Relaxed structures: CdZn3S3Se

In CdZn3S3Se, one Cd atom in 4 was replaced by Ga, Sb or Bi. All runs used one cell of 32 atoms, in which the atoms and the lattice relaxed.

Ga substituting for Cd in CdZn3S3Se (R3m), 1 in 4, relaxed in PBEsol (VASP):
{"group": "R3m", "cell": {"a": 15.719, "c": 9.555}, "sites": [["Cd", "9b", 0.1669, 0.3338, 0.3258], ["Ga", "3a", 0, 0, 0.9894], ["S", "9b", 0.0834, 0.1668, 0.9181], ["S", "9b", 0.1575, 0.0788, 0.5775], ["S", "18c", 0.0871, 0.4114, 0.9141], ["Se", "3a", 0, 0, 0.2466], ["Se", "9b", 0.0012, 0.5006, 0.2632], ["Zn", "9b", 0.0802, 0.1604, 0.6687], ["Zn", "9b", 0.1717, 0.0858, 0.3327], ["Zn", "18c", 0.0038, 0.2515, 0.0036]]}

Sb substituting for Cd in CdZn3S3Se (R3m), 1 in 4, spin-polarized, relaxed in PBEsol (VASP):
{"group": "R3m", "cell": {"a": 15.811, "c": 9.568}, "sites": [["Cd", "9b", 0.0022, 0.5011, 0.0068], ["S", "9b", 0.0787, 0.1573, 0.4205], ["S", "9b", 0.1917, 0.0958, 0.085], ["S", "18c", 0.0072, 0.2526, 0.7476], ["Sb", "3a", 0, 0, 0.0749], ["Se", "3a", 0, 0, 0.7568], ["Se", "9b", 0.0009, 0.5004, 0.7367], ["Zn", "9b", 0.0829, 0.1657, 0.6664], ["Zn", "9b", 0.1621, 0.0811, 0.3314], ["Zn", "18c", 0.0804, 0.4108, 0.657]]}

Bi substituting for Cd in CdZn3S3Se (R3m), 1 in 4, spin-polarized, relaxed in PBEsol (VASP):
{"group": "R3m", "cell": {"a": 15.849, "c": 9.582}, "sites": [["Bi", "3a", 0, 0, 0.0672], ["Cd", "9b", 0.0025, 0.5012, 0.0071], ["S", "9b", 0.0786, 0.1571, 0.4199], ["S", "9b", 0.1949, 0.0975, 0.0871], ["S", "18c", 0.0067, 0.2522, 0.7481], ["Se", "3a", 0, 0, 0.7504], ["Se", "9b", 0.0017, 0.5008, 0.7374], ["Zn", "9b", 0.0836, 0.1672, 0.6656], ["Zn", "9b", 0.1634, 0.0817, 0.3327], ["Zn", "18c", 0.08, 0.4101, 0.6574]]}
